Relaxed structures: IrOS

In IrOS, every Ir atom was replaced by Ti or Ru. Each began in the structure of IrOS, and the atoms and the lattice relaxed within its symmetry.

TiOS (Cmmm), unstable to distortion according to a learned potential, relaxed in PBE (Quantum ESPRESSO):
{"group": "Cmmm", "cell": {"a": 6.623, "b": 8.61, "c": 3.04}, "sites": [["O", "4h", 0.1884, 0, 0.5], ["S", "4i", 0, 0.29, 0], ["Ti", "2a", 0, 0, 0], ["Ti", "2c", 0, 0.5, 0.5]]}
